Crystal record: ScPd5 (F-43m)

This crystal was derived from ZrPd5 (F-43m; itself made from ZrCu5 by substitution) by replacing Zr by Sc.

The geometry is from PBE (GPAW, 550 eV cutoff) under symmetry constraints. Values from the machine-learned potential PET-OMat-S follow a separate relaxation.

Computing times, on virtual CPUs of a shared server
Method | k-points | One run
PBE (GPAW) | 10×10×10 | 2.8 min on 2 CPUs
rSCAN (VASP) | 10×10×10 | not given
PET-OMat-S | n/a | under 1 s on 1 CPU
One run is the wall time to compute the 6-atom cell from scratch, at fixed geometry with those k-points, plus any analysis of its bands, orbitals and charges, which differs between methods.

A machine-learned potential finds that this structure, once disturbed, distorts and gains at least 157 meV per atom. The density of states is a broadened average over interpolated bands, and can be 20% or more from the value at the Fermi level itself.

data_ScPd5
_symmetry_space_group_name_H-M 'F-43m'
_symmetry_Int_Tables_number 216
_cell_length_a 7.381
_cell_length_b 7.381
_cell_length_c 7.381
_cell_angle_alpha 90
_cell_angle_beta 90
_cell_angle_gamma 90
loop_
_atom_site_label
_atom_site_fract_x
_atom_site_fract_y
_atom_site_fract_z
Sc1 0 0 0
Pd1 0.25 0.25 0.25
Pd2 0.1247 0.1247 0.6247

Property | PBE | PET-OMat-S
Formation energy (eV/atom) | −0.412 | −0.416
Volume per atom (Å³) | 16.76 | 16.74
Bulk modulus (GPa) | n/a | 141
Density of states at E_F (states/eV per atom) | 0.83 | n/a

It has no band gap in PBE, and the states at the Fermi level are mainly Pd d.

At 0 K, PET-OMat-S finds it unstable, with imaginary vibration at the zone centre (down to 46i cm⁻¹).